Relaxed structures: TiAl

Biaxial strain was applied to TiAl in the (0001) plane. Positive strain is tensile. The atoms and the rest of the lattice relaxed, so that the only stress is the imposed one.

TiAl (P-6m2), +1% biaxial strain in the (0001) plane, relaxed in PBE (VASP):
{"group": "P-6m2", "cell": {"a": 2.908, "c": 4.616}, "sites": [["Al", "1a", 0, 0, 0], ["Ti", "1f", "2/3", "1/3", 0.5]]}

TiAl (P-6m2), +1% biaxial strain in the (0001) plane, relaxed in PBEsol (ABINIT):
{"group": "P-6m2", "cell": {"a": 2.882, "c": 4.59}, "sites": [["Al", "1a", 0, 0, 0], ["Ti", "1f", "2/3", "1/3", 0.5]]}

TiAl (P-6m2), +2% biaxial strain in the (0001) plane, relaxed in PBE (VASP):
{"group": "P-6m2", "cell": {"a": 2.937, "c": 4.586}, "sites": [["Al", "1a", 0, 0, 0], ["Ti", "1f", "2/3", "1/3", 0.5]]}

TiAl (P-6m2), +2% biaxial strain in the (0001) plane, relaxed in PBEsol (ABINIT):
{"group": "P-6m2", "cell": {"a": 2.911, "c": 4.561}, "sites": [["Al", "1a", 0, 0, 0], ["Ti", "1f", "2/3", "1/3", 0.5]]}

TiAl (P-6m2), +3% biaxial strain in the (0001) plane, relaxed in PBE (VASP):
{"group": "P-6m2", "cell": {"a": 2.966, "c": 4.555}, "sites": [["Al", "1a", 0, 0, 0], ["Ti", "1f", "2/3", "1/3", 0.5]]}

TiAl (P-6m2), +3% biaxial strain in the (0001) plane, relaxed in PBEsol (ABINIT):
{"group": "P-6m2", "cell": {"a": 2.939, "c": 4.532}, "sites": [["Al", "1a", 0, 0, 0], ["Ti", "1f", "2/3", "1/3", 0.5]]}

TiAl (P-6m2), +3% biaxial strain in the (0001) plane, relaxed in r2SCAN (VASP):
{"group": "P-6m2", "cell": {"a": 2.956, "c": 4.544}, "sites": [["Al", "1a", 0, 0, 0], ["Ti", "1f", "2/3", "1/3", 0.5]]}

TiAl (P-6m2), +3% biaxial strain in the (0001) plane, other dimensions held, relaxed in PBE (VASP):
{"group": "P-6m2", "cell": {"a": 2.966, "c": 4.645}, "sites": [["Al", "1a", 0, 0, 0], ["Ti", "1f", "2/3", "1/3", 0.5]]}

TiAl (P-6m2), +3% biaxial strain in the (0001) plane, other dimensions held, relaxed in PBEsol (ABINIT):
{"group": "P-6m2", "cell": {"a": 2.939, "c": 4.618}, "sites": [["Al", "1a", 0, 0, 0], ["Ti", "1f", "2/3", "1/3", 0.5]]}
